Relaxed structures: WMoGe2Si2

In WMoGe2Si2, one W atom in 4 was replaced by V, Cr or Re. All runs used one cell of 24 atoms, in which the atoms and the lattice relaxed.

V substituting for W in WMoGe2Si2 (P4mm), 1 in 4, relaxed in PBEsol (GPAW):
{"group": "I4mm", "cell": {"a": 6.484, "c": 16.031}, "sites": [["Ge", "2a", 0, 0, 0.3341], ["Ge", "2a", 0, 0, 0.8327], ["Ge", "4b", 0, 0.5, 0.3321], ["Ge", "8c", 0.2467, 0.2467, 0.5823], ["Mo", "8c", 0.2498, 0.2498, 0.2484], ["Si", "2a", 0, 0, 0.1683], ["Si", "2a", 0, 0, 0.6687], ["Si", "4b", 0, 0.5, 0.1689], ["Si", "8c", 0.2479, 0.2479, 0.4194], ["V", "2a", 0, 0, 0.4987], ["W", "2a", 0, 0, 0.9985], ["W", "4b", 0, 0.5, 0.4983]]}

Cr substituting for W in WMoGe2Si2 (P4mm), 1 in 4, relaxed in PBEsol (GPAW):
{"group": "I4mm", "cell": {"a": 6.477, "c": 15.966}, "sites": [["Cr", "2a", 0, 0, 0.4979], ["Ge", "2a", 0, 0, 0.3338], ["Ge", "2a", 0, 0, 0.833], ["Ge", "4b", 0, 0.5, 0.3321], ["Ge", "8c", 0.2461, 0.2461, 0.5821], ["Mo", "8c", 0.2498, 0.2498, 0.2484], ["Si", "2a", 0, 0, 0.1682], ["Si", "2a", 0, 0, 0.6692], ["Si", "4b", 0, 0.5, 0.1689], ["Si", "8c", 0.2469, 0.2469, 0.4197], ["W", "2a", 0, 0, 0.9985], ["W", "4b", 0, 0.5, 0.4983]]}

Re substituting for W in WMoGe2Si2 (P4mm), 1 in 4, relaxed in PBEsol (GPAW):
{"group": "I4mm", "cell": {"a": 6.492, "c": 16.029}, "sites": [["Ge", "2a", 0, 0, 0.3317], ["Ge", "2a", 0, 0, 0.8323], ["Ge", "4b", 0, 0.5, 0.3323], ["Ge", "8c", 0.2496, 0.2496, 0.0833], ["Mo", "8c", 0.25, 0.25, 0.7483], ["Re", "2a", 0, 0, 0.4975], ["Si", "2a", 0, 0, 0.1693], ["Si", "2a", 0, 0, 0.6698], ["Si", "4b", 0, 0.5, 0.1691], ["Si", "8c", 0.2499, 0.2499, 0.4187], ["W", "2a", 0, 0, 0.9983], ["W", "4b", 0, 0.5, 0.4984]]}
